Relaxed structures: ZrSn2S2Se4

Hydrostatic pressure was applied to ZrSn2S2Se4. The atoms and the lattice relaxed at each pressure.

ZrSn2S2Se4 (Cm), relaxed in rev-vdW-DF2 (VASP):
{"group": "Cm", "cell": {"a": 14.028, "b": 3.773, "c": 8.816, "beta": 103.36}, "sites": [["S", "2a", 0.1433, 0, 0.522], ["S", "2a", 0.4763, 0, 0.1981], ["Se", "2a", 0.0292, 0.5, 0.8086], ["Se", "2a", 0.1923, 0, 0.1241], ["Se", "2a", 0.2955, 0.5, 0.8685], ["Se", "2a", 0.3677, 0.5, 0.4668], ["Sn", "2a", 0.1713, 0.5, 0.3337], ["Sn", "2a", 0.3337, 0, 0.6679], ["Zr", "2a", 0.4907, 0.5, 0.0103]]}

ZrSn2S2Se4 (Cm), relaxed in optPBE-vdW (VASP):
{"group": "Cm", "cell": {"a": 14.409, "b": 3.81, "c": 9.046, "beta": 104.68}, "sites": [["S", "2a", 0.1468, 0, 0.5179], ["S", "2a", 0.4777, 0, 0.1957], ["Se", "2a", 0.0263, 0.5, 0.8145], ["Se", "2a", 0.1886, 0, 0.1262], ["Se", "2a", 0.2972, 0.5, 0.8627], ["Se", "2a", 0.3665, 0.5, 0.4694], ["Sn", "2a", 0.1732, 0.5, 0.3334], ["Sn", "2a", 0.3352, 0, 0.6676], ["Zr", "2a", 0.4885, 0.5, 0.0126]]}

ZrSn2S2Se4 (Cm), at 1 GPa, relaxed in HSE06+D3 (VASP):
{"group": "Cm", "cell": {"a": 13.948, "b": 3.725, "c": 8.789, "beta": 104.35}, "sites": [["S", "2a", 0.1446, 0, 0.5194], ["S", "2a", 0.478, 0, 0.1986], ["Se", "2a", 0.0275, 0.5, 0.808], ["Se", "2a", 0.1932, 0, 0.1299], ["Se", "2a", 0.2967, 0.5, 0.8639], ["Se", "2a", 0.3647, 0.5, 0.4699], ["Sn", "2a", 0.1699, 0.5, 0.3336], ["Sn", "2a", 0.3325, 0, 0.6672], ["Zr", "2a", 0.4928, 0.5, 0.0095]]}

ZrSn2S2Se4 (Cm), at 1 GPa, relaxed in rev-vdW-DF2 (VASP):
{"group": "Cm", "cell": {"a": 13.755, "b": 3.758, "c": 8.682, "beta": 102.26}, "sites": [["S", "2a", 0.14, 0, 0.5253], ["S", "2a", 0.4742, 0, 0.1987], ["Se", "2a", 0.0319, 0.5, 0.804], ["Se", "2a", 0.1955, 0, 0.1236], ["Se", "2a", 0.2945, 0.5, 0.8727], ["Se", "2a", 0.3687, 0.5, 0.4647], ["Sn", "2a", 0.1696, 0.5, 0.3346], ["Sn", "2a", 0.3329, 0, 0.6681], ["Zr", "2a", 0.4928, 0.5, 0.0085]]}

ZrSn2S2Se4 (Cm), at 1 GPa, relaxed in r2SCAN+D3(BJ) (VASP):
{"group": "Cm", "cell": {"a": 13.815, "b": 3.741, "c": 8.749, "beta": 103.5}, "sites": [["S", "2a", 0.1422, 0, 0.5223], ["S", "2a", 0.4768, 0, 0.1987], ["Se", "2a", 0.0291, 0.5, 0.8055], ["Se", "2a", 0.1952, 0, 0.1297], ["Se", "2a", 0.2961, 0.5, 0.8663], ["Se", "2a", 0.3658, 0.5, 0.4677], ["Sn", "2a", 0.1687, 0.5, 0.3344], ["Sn", "2a", 0.3323, 0, 0.6669], ["Zr", "2a", 0.4938, 0.5, 0.0085]]}

ZrSn2S2Se4 (Cm), at 1 GPa, relaxed in optPBE-vdW (VASP):
{"group": "Cm", "cell": {"a": 14.063, "b": 3.794, "c": 8.867, "beta": 103.22}, "sites": [["S", "2a", 0.1429, 0, 0.5221], ["S", "2a", 0.4758, 0, 0.197], ["Se", "2a", 0.0294, 0.5, 0.8087], ["Se", "2a", 0.1926, 0, 0.1253], ["Se", "2a", 0.2959, 0.5, 0.868], ["Se", "2a", 0.3676, 0.5, 0.4666], ["Sn", "2a", 0.1709, 0.5, 0.3342], ["Sn", "2a", 0.3339, 0, 0.6677], ["Zr", "2a", 0.4911, 0.5, 0.0104]]}

ZrSn2S2Se4 (Cm), at 2 GPa, relaxed in HSE06+D3 (VASP):
{"group": "Cm", "cell": {"a": 13.702, "b": 3.711, "c": 8.666, "beta": 103.39}, "sites": [["S", "2a", 0.1421, 0, 0.5221], ["S", "2a", 0.476, 0, 0.1997], ["Se", "2a", 0.0298, 0.5, 0.8046], ["Se", "2a", 0.1956, 0, 0.1289], ["Se", "2a", 0.2953, 0.5, 0.8669], ["Se", "2a", 0.366, 0.5, 0.4678], ["Sn", "2a", 0.1689, 0.5, 0.3342], ["Sn", "2a", 0.3322, 0, 0.6673], ["Zr", "2a", 0.4939, 0.5, 0.0085]]}

ZrSn2S2Se4 (Cm), at 2 GPa, relaxed in rev-vdW-DF2 (VASP):
{"group": "Cm", "cell": {"a": 13.562, "b": 3.745, "c": 8.59, "beta": 101.57}, "sites": [["S", "2a", 0.1377, 0, 0.5274], ["S", "2a", 0.4726, 0, 0.1992], ["Se", "2a", 0.0338, 0.5, 0.8011], ["Se", "2a", 0.1976, 0, 0.1232], ["Se", "2a", 0.2937, 0.5, 0.8753], ["Se", "2a", 0.3696, 0.5, 0.4632], ["Sn", "2a", 0.1684, 0.5, 0.3352], ["Sn", "2a", 0.3324, 0, 0.6681], ["Zr", "2a", 0.4941, 0.5, 0.0074]]}

ZrSn2S2Se4 (Cm), at 2 GPa, relaxed in r2SCAN+D3(BJ) (VASP):
{"group": "Cm", "cell": {"a": 13.624, "b": 3.727, "c": 8.652, "beta": 102.79}, "sites": [["S", "2a", 0.1403, 0, 0.5244], ["S", "2a", 0.4752, 0, 0.1996], ["Se", "2a", 0.0309, 0.5, 0.8028], ["Se", "2a", 0.197, 0, 0.129], ["Se", "2a", 0.2952, 0.5, 0.8686], ["Se", "2a", 0.3668, 0.5, 0.4661], ["Sn", "2a", 0.1679, 0.5, 0.3349], ["Sn", "2a", 0.3321, 0, 0.667], ["Zr", "2a", 0.4947, 0.5, 0.0077]]}

ZrSn2S2Se4 (Cm), at 2 GPa, relaxed in optPBE-vdW (VASP):
{"group": "Cm", "cell": {"a": 13.832, "b": 3.779, "c": 8.749, "beta": 102.33}, "sites": [["S", "2a", 0.1402, 0, 0.5249], ["S", "2a", 0.4742, 0, 0.1979], ["Se", "2a", 0.0315, 0.5, 0.8049], ["Se", "2a", 0.1951, 0, 0.1247], ["Se", "2a", 0.295, 0.5, 0.8713], ["Se", "2a", 0.3685, 0.5, 0.4647], ["Sn", "2a", 0.1695, 0.5, 0.3349], ["Sn", "2a", 0.3333, 0, 0.6678], ["Zr", "2a", 0.4927, 0.5, 0.009]]}

ZrSn2S2Se4 (Cm), at 4 GPa, relaxed in HSE06+D3 (VASP):
{"group": "Cm", "cell": {"a": 13.375, "b": 3.686, "c": 8.509, "beta": 102.28}, "sites": [["S", "2a", 0.1388, 0, 0.5256], ["S", "2a", 0.4731, 0, 0.2011], ["Se", "2a", 0.033, 0.5, 0.8004], ["Se", "2a", 0.1988, 0, 0.1276], ["Se", "2a", 0.2936, 0.5, 0.8707], ["Se", "2a", 0.3679, 0.5, 0.465], ["Sn", "2a", 0.1676, 0.5, 0.3349], ["Sn", "2a", 0.332, 0, 0.6674], ["Zr", "2a", 0.4952, 0.5, 0.0072]]}

ZrSn2S2Se4 (Cm), at 4 GPa, relaxed in rev-vdW-DF2 (VASP):
{"group": "Cm", "cell": {"a": 13.285, "b": 3.719, "c": 8.459, "beta": 100.72}, "sites": [["S", "2a", 0.1345, 0, 0.5304], ["S", "2a", 0.4701, 0, 0.2002], ["Se", "2a", 0.0366, 0.5, 0.7975], ["Se", "2a", 0.2005, 0, 0.1225], ["Se", "2a", 0.2925, 0.5, 0.8785], ["Se", "2a", 0.3711, 0.5, 0.4607], ["Sn", "2a", 0.1668, 0.5, 0.3361], ["Sn", "2a", 0.332, 0, 0.6679], ["Zr", "2a", 0.4958, 0.5, 0.0062]]}

ZrSn2S2Se4 (Cm), at 4 GPa, relaxed in r2SCAN+D3(BJ) (VASP):
{"group": "Cm", "cell": {"a": 13.349, "b": 3.703, "c": 8.511, "beta": 101.89}, "sites": [["S", "2a", 0.1375, 0, 0.5274], ["S", "2a", 0.4727, 0, 0.2009], ["Se", "2a", 0.0335, 0.5, 0.7992], ["Se", "2a", 0.1996, 0, 0.1278], ["Se", "2a", 0.2938, 0.5, 0.8718], ["Se", "2a", 0.3684, 0.5, 0.4636], ["Sn", "2a", 0.1667, 0.5, 0.3355], ["Sn", "2a", 0.3319, 0, 0.667], ["Zr", "2a", 0.4958, 0.5, 0.0067]]}

ZrSn2S2Se4 (Cm), at 4 GPa, relaxed in optPBE-vdW (VASP):
{"group": "Cm", "cell": {"a": 13.509, "b": 3.753, "c": 8.588, "beta": 101.29}, "sites": [["S", "2a", 0.1366, 0, 0.5282], ["S", "2a", 0.4717, 0, 0.1991], ["Se", "2a", 0.0346, 0.5, 0.8003], ["Se", "2a", 0.1986, 0, 0.1239], ["Se", "2a", 0.2935, 0.5, 0.8755], ["Se", "2a", 0.37, 0.5, 0.4623], ["Sn", "2a", 0.1677, 0.5, 0.3357], ["Sn", "2a", 0.3324, 0, 0.6678], ["Zr", "2a", 0.4948, 0.5, 0.0073]]}
